Relaxed structures: Ru2Co3PtAl6

In Ru2Co3PtAl6, every Co atom was replaced by Ni or Cu. Each began in the structure of Ru2Co3PtAl6, and the atoms and the lattice relaxed within its symmetry.

Ru2Co3PtAl6 (P4/mmm), spin-polarized, relaxed in PBEsol:
{"group": "P4/mmm", "cell": {"a": 2.938, "c": 17.32}, "sites": [["Al", "2g", 0, 0, 0.0928], ["Al", "2g", 0, 0, 0.2502], ["Al", "2g", 0, 0, 0.4194], ["Co", "1d", 0.5, 0.5, 0.5], ["Co", "2h", 0.5, 0.5, 0.1661], ["Pt", "1c", 0.5, 0.5, 0], ["Ru", "2h", 0.5, 0.5, 0.3338]]}

Ru2Co3PtAl6 (P4/mmm), spin-polarized, relaxed in HSE06 (doubtful):
{"group": "P4/mmm", "cell": {"a": 2.968, "c": 17.539}, "sites": [["Al", "2g", 0, 0, 0.0937], ["Al", "2g", 0, 0, 0.2537], ["Al", "2g", 0, 0, 0.417], ["Co", "1d", 0.5, 0.5, 0.5], ["Co", "2h", 0.5, 0.5, 0.1689], ["Pt", "1c", 0.5, 0.5, 0], ["Ru", "2h", 0.5, 0.5, 0.3353]]}

Ru2Co3PtAl6 (P4/mmm), spin-polarized, relaxed in HISS (doubtful):
{"group": "P4/mmm", "cell": {"a": 2.988, "c": 17.551}, "sites": [["Al", "2g", 0, 0, 0.0916], ["Al", "2g", 0, 0, 0.2521], ["Al", "2g", 0, 0, 0.4104], ["Co", "1d", 0.5, 0.5, 0.5], ["Co", "2h", 0.5, 0.5, 0.1674], ["Pt", "1c", 0.5, 0.5, 0], ["Ru", "2h", 0.5, 0.5, 0.3339]]}

Ru2Ni3PtAl6 (P4/mmm), relaxed in PBEsol:
{"group": "P4/mmm", "cell": {"a": 3.0, "c": 16.938}, "sites": [["Al", "2g", 0, 0, 0.0906], ["Al", "2g", 0, 0, 0.2517], ["Al", "2g", 0, 0, 0.4174], ["Ni", "1d", 0.5, 0.5, 0.5], ["Ni", "2h", 0.5, 0.5, 0.1659], ["Pt", "1c", 0.5, 0.5, 0], ["Ru", "2h", 0.5, 0.5, 0.3338]]}

Ru2Cu3PtAl6 (P4/mmm), relaxed in PBEsol (doubtful: two programs disagree under PBEsol):
{"group": "P4/mmm", "cell": {"a": 3.039, "c": 17.23}, "sites": [["Al", "2g", 0, 0, 0.0881], ["Al", "2g", 0, 0, 0.2561], ["Al", "2g", 0, 0, 0.4155], ["Cu", "1d", 0.5, 0.5, 0.5], ["Cu", "2h", 0.5, 0.5, 0.1708], ["Pt", "1c", 0.5, 0.5, 0], ["Ru", "2h", 0.5, 0.5, 0.3359]]}

Ru2Cu3PtAl6 (P4/mmm), relaxed in HSE06:
{"group": "P4/mmm", "cell": {"a": 3.038, "c": 17.45}, "sites": [["Al", "2g", 0, 0, 0.087], ["Al", "2g", 0, 0, 0.2575], ["Al", "2g", 0, 0, 0.4141], ["Cu", "1d", 0.5, 0.5, 0.5], ["Cu", "2h", 0.5, 0.5, 0.1716], ["Pt", "1c", 0.5, 0.5, 0], ["Ru", "2h", 0.5, 0.5, 0.3368]]}

Ru2Cu3PtAl6 (P4/mmm), relaxed in HISS:
{"group": "P4/mmm", "cell": {"a": 3.026, "c": 17.443}, "sites": [["Al", "2g", 0, 0, 0.0871], ["Al", "2g", 0, 0, 0.2581], ["Al", "2g", 0, 0, 0.4139], ["Cu", "1d", 0.5, 0.5, 0.5], ["Cu", "2h", 0.5, 0.5, 0.1721], ["Pt", "1c", 0.5, 0.5, 0], ["Ru", "2h", 0.5, 0.5, 0.3371]]}
